Relaxed structures: Y3Ge7

Biaxial strain was applied to Y3Ge7 in the (001) plane. Positive strain is tensile. The atoms and the rest of the lattice relaxed, so that the only stress is the imposed one.

Y3Ge7 (Cmmm), unstable to distortion according to a learned potential, relaxed in PBEsol (GPAW):
{"group": "Cmmm", "cell": {"a": 4.02, "b": 24.026, "c": 4.118}, "sites": [["Ge", "2c", 0, 0.5, 0.5], ["Ge", "4i", 0, 0.4069, 0], ["Ge", "4j", 0, 0.0935, 0.5], ["Ge", "4j", 0, 0.2849, 0.5], ["Y", "2a", 0, 0, 0], ["Y", "4i", 0, 0.1832, 0]]}

Y3Ge7 (Cmmm), +1.2% biaxial strain in the (001) plane, relaxed in r2SCAN (VASP):
{"group": "Cmmm", "cell": {"a": 4.053, "b": 25.305, "c": 4.083}, "sites": [["Ge", "2c", 0, 0.5, 0.5], ["Ge", "4i", 0, 0.4083, 0], ["Ge", "4j", 0, 0.0927, 0.5], ["Ge", "4j", 0, 0.2814, 0.5], ["Y", "2a", 0, 0, 0], ["Y", "4i", 0, 0.1817, 0]]}

Y3Ge7 (Cmmm), +1.2% biaxial strain in the (001) plane, relaxed in PBEsol (GPAW):
{"group": "Cmmm", "cell": {"a": 4.069, "b": 24.314, "c": 4.078}, "sites": [["Ge", "2c", 0, 0.5, 0.5], ["Ge", "4i", 0, 0.4072, 0], ["Ge", "4j", 0, 0.0933, 0.5], ["Ge", "4j", 0, 0.2842, 0.5], ["Y", "2a", 0, 0, 0], ["Y", "4i", 0, 0.1829, 0]]}

Y3Ge7 (Cmmm), +2.4% biaxial strain in the (001) plane, relaxed in r2SCAN (VASP):
{"group": "Cmmm", "cell": {"a": 4.102, "b": 25.605, "c": 4.038}, "sites": [["Ge", "2c", 0, 0.5, 0.5], ["Ge", "4i", 0, 0.4085, 0], ["Ge", "4j", 0, 0.0923, 0.5], ["Ge", "4j", 0, 0.2808, 0.5], ["Y", "2a", 0, 0, 0], ["Y", "4i", 0, 0.1812, 0]]}

Y3Ge7 (Cmmm), +2.4% biaxial strain in the (001) plane, relaxed in PBEsol (GPAW):
{"group": "Cmmm", "cell": {"a": 4.117, "b": 24.602, "c": 4.036}, "sites": [["Ge", "2c", 0, 0.5, 0.5], ["Ge", "4i", 0, 0.4073, 0], ["Ge", "4j", 0, 0.0931, 0.5], ["Ge", "4j", 0, 0.2836, 0.5], ["Y", "2a", 0, 0, 0], ["Y", "4i", 0, 0.1826, 0]]}

Y3Ge7 (Cmmm), +3.6% biaxial strain in the (001) plane, relaxed in r2SCAN (VASP):
{"group": "Cmmm", "cell": {"a": 4.15, "b": 25.905, "c": 3.994}, "sites": [["Ge", "2c", 0, 0.5, 0.5], ["Ge", "4i", 0, 0.4087, 0], ["Ge", "4j", 0, 0.092, 0.5], ["Ge", "4j", 0, 0.2801, 0.5], ["Y", "2a", 0, 0, 0], ["Y", "4i", 0, 0.1808, 0]]}

Y3Ge7 (Cmmm), +3.6% biaxial strain in the (001) plane, relaxed in PBEsol (GPAW):
{"group": "Cmmm", "cell": {"a": 4.165, "b": 24.891, "c": 3.989}, "sites": [["Ge", "2c", 0, 0.5, 0.5], ["Ge", "4i", 0, 0.4074, 0], ["Ge", "4j", 0, 0.0929, 0.5], ["Ge", "4j", 0, 0.2829, 0.5], ["Y", "2a", 0, 0, 0], ["Y", "4i", 0, 0.1825, 0]]}

Y3Ge7 (Cmmm), +3.6% biaxial strain in the (001) plane, other dimensions held, relaxed in r2SCAN (VASP):
{"group": "Cmmm", "cell": {"a": 4.15, "b": 25.905, "c": 4.124}, "sites": [["Ge", "2c", 0, 0.5, 0.5], ["Ge", "4i", 0, 0.409, 0], ["Ge", "4j", 0, 0.092, 0.5], ["Ge", "4j", 0, 0.2805, 0.5], ["Y", "2a", 0, 0, 0], ["Y", "4i", 0, 0.1807, 0]]}

Y3Ge7 (Cmmm), +3.6% biaxial strain in the (001) plane, other dimensions held, relaxed in PBEsol (GPAW):
{"group": "Cmmm", "cell": {"a": 4.165, "b": 24.891, "c": 4.118}, "sites": [["Ge", "2c", 0, 0.5, 0.5], ["Ge", "4i", 0, 0.4078, 0], ["Ge", "4j", 0, 0.0927, 0.5], ["Ge", "4j", 0, 0.2833, 0.5], ["Y", "2a", 0, 0, 0], ["Y", "4i", 0, 0.1822, 0]]}
